Relaxed structures: MnBr3

In MnBr3, the spins of the Mn atoms were started parallel, alternating in sign from one plane of Mn to the next, or absent. The atoms, the lattice and the sizes of the moments relaxed in each state.

MnBr3 (R-3), spins ferromagnetic, unstable to distortion according to a learned potential, relaxed in r2SCAN+rVV10 (VASP):
{"group": "R-3", "cell": {"a": 6.425, "c": 18.152}, "sites": [["Br", "18f", 0.0021, 0.647, 0.4193], ["Mn", "6c", 0, 0, 0.1657]]}

MnBr3 (R-3), spins ferromagnetic, unstable to distortion according to a learned potential, relaxed in rev-vdW-DF2 (VASP):
{"group": "R-3", "cell": {"a": 6.407, "c": 18.012}, "sites": [["Br", "18f", 0.0018, 0.6479, 0.4191], ["Mn", "6c", 0, 0, 0.1658]]}

MnBr3 (R-3), spins ferromagnetic, unstable to distortion according to a learned potential, relaxed in optPBE-vdW (VASP):
{"group": "R-3", "cell": {"a": 6.515, "c": 18.531}, "sites": [["Br", "18f", 0.0014, 0.3575, 0.4206], ["Mn", "6c", 0, 0, 0.166]]}

MnBr3 (R-3), spins ferromagnetic, unstable to distortion according to a learned potential, relaxed in LDA (GPAW):
{"group": "R-3", "cell": {"a": 6.257, "c": 17.336}, "sites": [["Br", "18f", 0.0021, 0.6501, 0.4176], ["Mn", "6c", 0, 0, 0.1658]]}

MnBr3 (R-3), spins alternating (0001) planes, relaxed in r2SCAN+rVV10 (VASP):
{"group": "R-3", "cell": {"a": 6.416, "c": 18.51}, "sites": [["Br", "18f", 0.0015, 0.3552, 0.4207], ["Mn", "6c", 0, 0, 0.1661]]}

MnBr3 (R-3), spins alternating (0001) planes, relaxed in rev-vdW-DF2 (VASP):
{"group": "R-3", "cell": {"a": 6.391, "c": 18.313}, "sites": [["Br", "18f", 0.0011, 0.6483, 0.4204], ["Mn", "6c", 0, 0, 0.1665]]}

MnBr3 (R-3), spins alternating (0001) planes, relaxed in optPBE-vdW (VASP):
{"group": "R-3", "cell": {"a": 6.509, "c": 18.784}, "sites": [["Br", "18f", 0.001, 0.6436, 0.4216], ["Mn", "6c", 0, 0, 0.1665]]}

MnBr3 (started in R-3), spins alternating (10-10) planes, relaxed in r2SCAN+rVV10 (VASP):
{"group": "P-1", "cell": {"a": 6.308, "b": 6.316, "c": 7.017, "alpha": 90.36, "beta": 116.23, "gamma": 115.86}, "sites": [["Br", "2i", 0.1751, 0.2415, 0.7401], ["Br", "2i", 0.1758, 0.4084, 0.2594], ["Br", "2i", 0.4815, 0.0625, 0.2621], ["Mn", "2i", 0.3294, 0.1702, 0.4996]]}

MnBr3 (started in R-3), spins alternating (10-10) planes, relaxed in rev-vdW-DF2 (VASP):
{"group": "P-1", "cell": {"a": 6.281, "b": 6.304, "c": 6.992, "alpha": 90.49, "beta": 116.36, "gamma": 115.68}, "sites": [["Br", "2i", 0.1717, 0.4064, 0.258], ["Br", "2i", 0.1774, 0.2423, 0.7412], ["Br", "2i", 0.481, 0.0624, 0.2631], ["Mn", "2i", 0.331, 0.1728, 0.5011]]}

MnBr3 (started in R-3), spins alternating (10-10) planes, relaxed in optPBE-vdW (VASP):
{"group": "P-1", "cell": {"a": 6.386, "b": 6.402, "c": 7.161, "alpha": 90.63, "beta": 116.27, "gamma": 115.29}, "sites": [["Br", "2i", 0.1747, 0.4047, 0.2619], ["Br", "2i", 0.1778, 0.2412, 0.7375], ["Br", "2i", 0.4787, 0.059, 0.2661], ["Mn", "2i", 0.3305, 0.1728, 0.5009]]}

MnBr3 (R-3), no spin, relaxed in r2SCAN+rVV10 (VASP):
{"group": "R-3", "cell": {"a": 6.267, "c": 17.661}, "sites": [["Br", "18f", 0.0006, 0.6319, 0.4219], ["Mn", "6c", 0, 0, 0.1669]]}

MnBr3 (R-3), no spin, relaxed in rev-vdW-DF2 (VASP):
{"group": "R-3", "cell": {"a": 6.161, "c": 17.647}, "sites": [["Br", "18f", 0.0003, 0.3544, 0.4217], ["Mn", "6c", 0, 0, 0.1669]]}

MnBr3 (R-3), no spin, relaxed in optPBE-vdW (VASP):
{"group": "R-3", "cell": {"a": 6.29, "c": 18.108}, "sites": [["Br", "18f", 0.0002, 0.6402, 0.423], ["Mn", "6c", 0, 0, 0.1669]]}

MnBr3 (R-3), no spin, relaxed in LDA (GPAW):
{"group": "R-3", "cell": {"a": 6.025, "c": 17.075}, "sites": [["Br", "18f", 0.0003, 0.647, 0.4206], ["Mn", "6c", 0, 0, 0.1669]]}
